Relaxed structures: Na3Bi2

A uniaxial stress strained Na3Bi2 along [100]. Positive strain is tensile. The atoms and the rest of the lattice relaxed, so that the only stress is the imposed one.

Na3Bi2 (C2/c), relaxed in LDA (CP2K):
{"group": "C2/c", "cell": {"a": 8.43, "b": 8.655, "c": 8.021, "beta": 104.04}, "sites": [["Bi", "8f", 0.1261, 0.2219, 0.1444], ["Na", "4e", 0, 0.1354, 0.75], ["Na", "8f", 0.1914, 0.4404, 0.4848]]}

Na3Bi2 (C2/c), -2.4% uniaxial strain along [100], relaxed in PBEsol (VASP):
{"group": "C2/c", "cell": {"a": 8.287, "b": 8.903, "c": 8.245, "beta": 103.55}, "sites": [["Bi", "8f", 0.1256, 0.2232, 0.1404], ["Na", "4e", 0, 0.1309, 0.75], ["Na", "8f", 0.1974, 0.4366, 0.4902]]}

Na3Bi2 (C2/c), -2.4% uniaxial strain along [100], relaxed in LDA (CP2K):
{"group": "C2/c", "cell": {"a": 8.217, "b": 8.715, "c": 8.112, "beta": 104.44}, "sites": [["Bi", "8f", 0.1259, 0.2204, 0.143], ["Na", "4e", 0, 0.1388, 0.75], ["Na", "8f", 0.1944, 0.4383, 0.485]]}

Na3Bi2 (C2/c), -1.2% uniaxial strain along [100], relaxed in PBEsol (VASP):
{"group": "C2/c", "cell": {"a": 8.389, "b": 8.872, "c": 8.204, "beta": 103.39}, "sites": [["Bi", "8f", 0.1257, 0.2237, 0.141], ["Na", "4e", 0, 0.1311, 0.75], ["Na", "8f", 0.1962, 0.4369, 0.4902]]}

Na3Bi2 (C2/c), -1.2% uniaxial strain along [100], relaxed in LDA (CP2K):
{"group": "C2/c", "cell": {"a": 8.317, "b": 8.689, "c": 8.058, "beta": 104.02}, "sites": [["Bi", "8f", 0.1264, 0.2222, 0.143], ["Na", "4e", 0, 0.132, 0.75], ["Na", "8f", 0.1939, 0.4377, 0.4893]]}

Na3Bi2 (C2/c), +1.2% uniaxial strain along [100], relaxed in PBEsol (VASP):
{"group": "C2/c", "cell": {"a": 8.593, "b": 8.81, "c": 8.131, "beta": 103.02}, "sites": [["Bi", "8f", 0.1255, 0.2245, 0.1422], ["Na", "4e", 0, 0.1312, 0.75], ["Na", "8f", 0.1942, 0.4375, 0.4908]]}

Na3Bi2 (C2/c), +1.2% uniaxial strain along [100], relaxed in LDA (CP2K):
{"group": "C2/c", "cell": {"a": 8.518, "b": 8.615, "c": 7.996, "beta": 103.72}, "sites": [["Bi", "8f", 0.1257, 0.2222, 0.1447], ["Na", "4e", 0, 0.1378, 0.75], ["Na", "8f", 0.1914, 0.4402, 0.4893]]}

Na3Bi2 (C2/c), +2.4% uniaxial strain along [100], relaxed in PBEsol (VASP):
{"group": "C2/c", "cell": {"a": 8.695, "b": 8.78, "c": 8.096, "beta": 102.81}, "sites": [["Bi", "8f", 0.1254, 0.2247, 0.1428], ["Na", "4e", 0, 0.1312, 0.75], ["Na", "8f", 0.1931, 0.4378, 0.4911]]}

Na3Bi2 (C2/c), +2.4% uniaxial strain along [100], other dimensions held, relaxed in PBEsol (VASP):
{"group": "C2/c", "cell": {"a": 8.695, "b": 8.838, "c": 8.18, "beta": 103.5}, "sites": [["Bi", "8f", 0.1237, 0.2246, 0.1432], ["Na", "4e", 0, 0.1327, 0.75], ["Na", "8f", 0.1944, 0.4387, 0.4899]]}
